Relaxed structures: Si3C

One point defect at a time was put into strained Si3C: C vacancy; C-on-Si antisite (next to 2 C). The perfect cell has 32 atoms. Its lattice was held, and the atoms relaxed.

A neutral C vacancy in Si3C (P-4m2), under +1.2% of biaxial strain in the (001) plane, 32-atom cell, relaxed in PBEsol (VASP):
{"group": "I222", "cell": {"a": 9.768, "b": 9.768, "c": 9.933}, "sites": [["C", "2b", 0, 0.5, 0.5], ["C", "2c", 0, 0, 0.5], ["C", "2d", 0, 0.5, 0], ["C", "8k", 0.2459, 0.2348, 0.4975], ["Si", "8k", 0.0021, 0.2622, 0.2514], ["Si", "8k", 0.1112, 0.1508, 0.078], ["Si", "8k", 0.1189, 0.1228, 0.6042], ["Si", "8k", 0.1308, 0.3769, 0.4036], ["Si", "8k", 0.1342, 0.3868, 0.8902], ["Si", "8k", 0.2256, 0.0033, 0.2284]]}

A neutral C-on-Si antisite (next to 2 C) in Si3C (P-4m2), under +1.2% of biaxial strain in the (001) plane, 32-atom cell, relaxed in PBEsol (VASP):
{"group": "Fmm2", "cell": {"a": 13.814, "b": 13.814, "c": 9.933}, "sites": [["C", "4a", 0, 0, 0.4815], ["C", "8d", 0.1048, 0, 0.39], ["C", "8d", 0.1274, 0, 0.873], ["C", "16e", 0.1234, 0.2486, 0.8728], ["Si", "4a", 0, 0, 0.9747], ["Si", "8b", 0.25, 0.25, 0.4754], ["Si", "8c", 0, 0.109, 0.6062], ["Si", "8c", 0, 0.1278, 0.123], ["Si", "8c", 0, 0.246, 0.4752], ["Si", "8d", 0.2445, 0, 0.4775], ["Si", "16e", 0.12, 0.1234, 0.2806], ["Si", "16e", 0.1228, 0.1226, 0.7688], ["Si", "16e", 0.247, 0.124, 0.1286]]}
